Trigonal Ni2ZrTiO6 from first principles

The starting structure is that of NiTiO3 (R-3), with 1/2 of the Ti replaced by Zr in one ordered arrangement.

Method
PBE: plane-wave DFT (VASP), gave the structure
SevenNet-l3i5: machine-learned potential, relaxed for itself
r2SCAN: meta-GGA DFT (VASP), at the PBE geometry

Computing times, on virtual CPUs of a shared server
Method | k-points | One run
PBE (VASP) | 6×6×6 | 3.8 min on 2 CPUs
r2SCAN (VASP) | 6×6×6 | 4.7 min on 12 CPUs
SevenNet-l3i5 | n/a | under 1 s on 1 CPU
One run is the wall time to compute the 10-atom cell from scratch, at fixed geometry with those k-points, plus any analysis of its bands, orbitals and charges, which differs between methods.

In PBE, the conduction edge lies off the points of symmetry and was only roughly located, which at times puts the electron mass 10% or more off. Bulk Ni2ZrTiO6 was computed with parallel spins. At its relaxed geometry under PBE, one antiparallel start ends within 15 meV per magnetic atom, so the true order is left open.

Structure
The crystal is trigonal (R3). Its primitive cell in extended XYZ format, in Å:
10
Lattice="0 3.0125 -4.6181 2.6089 -1.5063 -4.6181 -2.6089 -1.5063 -4.6181" pbc="T T T"
O 1.796 -0.195 -8.058
O -1.066 -1.458 -8.058
O -0.729 1.652 -8.058
O -1.891 0.044 -5.786
O 0.983 1.615 -5.786
O 0.907 -1.659 -5.786
Ti 0 0 -1.98
Ni 0 0 -9.014
Ni 0 0 -4.826
Zr 0 0 -11.92

Zr has 6 O at 2.03 to 2.23 Å; Ti has 6 O at 1.89 to 2.12 Å; Ni has 6 O at 2.04 to 2.14 Å.

Properties
Band gap (eV): PBE gives 1.15, r2SCAN gives 2.34
Formation energy (eV/atom): PBE gives −2.158
Spin moment per atom (μB): PBE gives 0.40, r2SCAN gives 0.40
Volume per atom (Å³): PBE gives 10.89, SevenNet-l3i5 gives 11.05
Bulk modulus (GPa): SevenNet-l3i5 gives 163
Harmonic-mean electron mass (m_e): PBE gives 2.539

In PBE the conduction edge is mainly Ni d.

Stability
At 0 K, SevenNet-l3i5 finds no imaginary vibration in a supercell of 80 atoms.